Relaxed structures: LiZn

The outermost plane of Zn on both faces of a (111) film of LiZn was replaced by Al, Ga or Cd. The film has 16 atoms in its cell. They relaxed, at the in-plane lattice that an earlier step gave it.

A (111) film of LiZn, about 14 Å thick, relaxed in PBEsol (GPAW):
16
Lattice="4.2942 0 0 -2.1471 3.7189 0 0 0 26.1252" pbc="T T F"
Zn 0 2.479 6.734
Li 2.147 1.24 7.255
Li 0 0 8.244
Zn 0 2.479 9.248
Zn 2.147 1.24 9.931
Li 0 0 10.893
Li 0 2.479 11.795
Zn 2.147 1.24 12.588
Zn 0 0 13.537
Li 0 2.479 14.33
Li 2.147 1.24 15.232
Zn 0 0 16.194
Zn 0 2.479 16.878
Li 2.147 1.24 17.881
Li 0 0 18.87
Zn 0 2.479 19.391

A (111) film of LiZn, about 14 Å thick, with Al for the outermost Zn, relaxed in PBEsol (GPAW):
16
Lattice="4.2942 0 0 -2.1471 3.7189 0 0 0 25.6578" pbc="T T F"
Al 0 2.479 6.324
Li 2.147 1.24 7.187
Li 0 0 7.975
Zn 0 2.479 8.953
Zn 2.147 1.24 9.741
Li 0 0 10.652
Li 0 2.479 11.552
Zn 2.147 1.24 12.376
Zn 0 0 13.282
Li 0 2.479 14.106
Li 2.147 1.24 15.006
Zn 0 0 15.917
Zn 0 2.479 16.705
Li 2.147 1.24 17.683
Li 0 0 18.47
Al 0 2.479 19.334

A (111) film of LiZn, about 14 Å thick, with Ga for the outermost Zn, relaxed in PBEsol (GPAW):
16
Lattice="4.2942 0 0 -2.1471 3.7189 0 0 0 25.6578" pbc="T T F"
Ga 0 2.479 6.419
Li 2.147 1.24 7.049
Li 0 0 8.002
Zn 0 2.479 9.016
Zn 2.147 1.24 9.699
Li 0 0 10.674
Li 0 2.479 11.573
Zn 2.147 1.24 12.36
Zn 0 0 13.298
Li 0 2.479 14.085
Li 2.147 1.24 14.984
Zn 0 0 15.959
Zn 0 2.479 16.641
Li 2.147 1.24 17.656
Li 0 0 18.609
Ga 0 2.479 19.239

A (111) film of LiZn, about 14 Å thick, with Cd for the outermost Zn, relaxed in PBEsol (GPAW):
16
Lattice="4.2942 0 0 -2.1471 3.7189 0 0 0 25.6578" pbc="T T F"
Cd 0 2.479 6.116
Li 2.147 1.24 7.154
Li 0 0 8.017
Zn 0 2.479 8.973
Zn 2.147 1.24 9.729
Li 0 0 10.653
Li 0 2.479 11.544
Zn 2.147 1.24 12.352
Zn 0 0 13.306
Li 0 2.479 14.114
Li 2.147 1.24 15.005
Zn 0 0 15.929
Zn 0 2.479 16.684
Li 2.147 1.24 17.641
Li 0 0 18.504
Cd 0 2.479 19.542
